Crystal record: KOsF6 (R-3m)

This crystal was derived from CsRuF6 (R-3m) by replacing Ru by Os, then replacing Cs by K.

How was it computed?
Our DFT code relaxed the cell in HSE06, with our DFT code's soft PAW datasets, plane waves to 420 eV, Gaussian smearing of 0.02 eV. That geometry also served for PBEsol+SOC (VASP). A copy was also relaxed with r2SCAN (our DFT code).

Computing times, on virtual CPUs of a shared AMD EPYC server
Method | k-points | One run
HSE06 (our DFT code) | 5×5×5 | 68 s on 2 CPUs
r2SCAN (our DFT code) | 5×5×5 | 41 s on 1 CPU
PBEsol+SOC (VASP) | 5×5×5 | not given
r2SCAN+D3(BJ) (our DFT code) | 5×5×5 | 26 s on 1 CPU
HSE12 (our DFT code) | 3×3×3 | 52 s on 1 CPU
One run is the wall time to compute the 8-atom cell from scratch, at fixed geometry with those k-points, plus any analysis of its bands, orbitals and charges, which differs between methods. Semilocal runs correct the energies, forces and stresses of HSE12 (our DFT code) for a coarse k-mesh, and a single run's time leaves them out.

Bulk KOsF6 was computed with parallel spins. At its relaxed geometry under PBEsol, the lower of two antiparallel starts ends within 15 meV per magnetic atom, so the true order is left open.

Where are the atoms?
The crystal is trigonal (R-3m). Its primitive cell in extended XYZ format, in Å:
8
Lattice="2.2182 3.842 2.5437 -4.4364 0 2.5437 2.2182 -3.842 2.5437" pbc="T T T"
F 1.513 0 4.93
F -1.513 0 2.701
F -0.756 1.31 4.93
F 0.756 -1.31 2.701
F -0.756 -1.31 4.93
F 0.756 1.31 2.701
Os 0 0 3.816
K 0 0 0

What is known of its stability?
At 0 K, HSE06 finds a vibration that is very soft or unstable.

What does the calculation predict?
Property | Method and value
Band gap (eV) | HSE06 gives 3.62, r2SCAN gives 2.03, PBEsol+SOC gives 0.90
Formation energy (eV/atom) | HSE06 gives −2.294, r2SCAN gives −2.403
Spin moment per atom (μB) | HSE06 gives 0.38, r2SCAN gives 0.38, PBEsol+SOC gives 0.35
Volume per atom (Å³) | HSE06 gives 16.26, r2SCAN gives 15.13

LDA in the program GPAW disagrees on the volume per atom, giving 13.46 Å³.

What has been measured?
A sample of this composition has been made, with a cell that fits R-3 (quoted by Mazej et al., 2007).